Relaxed structures: GaP

The crystal structure of GaP at 1.5 GPa was changed from P63/mmc to Fmm2, wurtzite, P-6m2 or rocksalt. The composition was held, and the atoms and the lattice relaxed at 1.5 GPa within each structure's symmetry.

GaP (P63/mmc), at 1.5 GPa, relaxed in r2SCAN+rVV10 (VASP):
{"group": "P6_3/mmc", "cell": {"a": 3.861, "c": 7.074}, "sites": [["Ga", "2b", 0, 0, 0.25], ["P", "2d", "1/3", "2/3", 0.75]]}

GaP (P63/mmc), at 1.5 GPa, relaxed in rev-vdW-DF2 (Quantum ESPRESSO):
{"group": "P6_3/mmc", "cell": {"a": 3.892, "c": 6.935}, "sites": [["Ga", "2b", 0, 0, 0.25], ["P", "2d", "1/3", "2/3", 0.75]]}

GaP (P63/mmc), at 1.5 GPa, relaxed in LDA (GPAW):
{"group": "P6_3/mmc", "cell": {"a": 3.885, "c": 6.598}, "sites": [["Ga", "2b", 0, 0, 0.25], ["P", "2d", "1/3", "2/3", 0.75]]}

GaP (P63mc), at 1.5 GPa, relaxed in r2SCAN+rVV10 (VASP):
{"group": "P6_3mc", "cell": {"a": 3.809, "c": 6.287}, "sites": [["Ga", "2b", "1/3", "2/3", 0.4992], ["P", "2b", "1/3", "2/3", 0.1258]]}

GaP (P63mc), at 1.5 GPa, relaxed in rev-vdW-DF2 (Quantum ESPRESSO):
{"group": "P6_3mc", "cell": {"a": 3.831, "c": 6.327}, "sites": [["Ga", "2b", "1/3", "2/3", 0.4992], ["P", "2b", "1/3", "2/3", 0.1258]]}

GaP (P63mc), at 1.5 GPa, relaxed in LDA (GPAW):
{"group": "P6_3mc", "cell": {"a": 3.81, "c": 6.283}, "sites": [["Ga", "2b", "1/3", "2/3", 0.4993], ["P", "2b", "1/3", "2/3", 0.1257]]}

GaP (P-6m2), at 1.5 GPa, relaxed in r2SCAN+rVV10 (VASP):
{"group": "P-6m2", "cell": {"a": 3.878, "c": 6.671}, "sites": [["Ga", "1a", 0, 0, 0], ["Ga", "1d", "1/3", "2/3", 0.5], ["P", "1c", "1/3", "2/3", 0], ["P", "1f", "2/3", "1/3", 0.5]]}

GaP (P-6m2), at 1.5 GPa, relaxed in rev-vdW-DF2 (Quantum ESPRESSO):
{"group": "P-6m2", "cell": {"a": 3.92, "c": 6.466}, "sites": [["Ga", "1a", 0, 0, 0], ["Ga", "1d", "1/3", "2/3", 0.5], ["P", "1c", "1/3", "2/3", 0], ["P", "1f", "2/3", "1/3", 0.5]]}

GaP (Fm-3m), at 1.5 GPa, relaxed in r2SCAN+rVV10 (VASP):
{"group": "Fm-3m", "cell": {"a": 5.076}, "sites": [["Ga", "4a", 0, 0, 0], ["P", "4b", 0, 0, 0.5]]}

GaP (Fm-3m), at 1.5 GPa, relaxed in rev-vdW-DF2 (Quantum ESPRESSO):
{"group": "Fm-3m", "cell": {"a": 5.113}, "sites": [["Ga", "4a", 0, 0, 0], ["P", "4b", 0, 0, 0.5]]}

GaP (Fm-3m), at 1.5 GPa, relaxed in LDA (GPAW):
{"group": "Fm-3m", "cell": {"a": 5.052}, "sites": [["Ga", "4a", 0, 0, 0], ["P", "4b", 0, 0, 0.5]]}
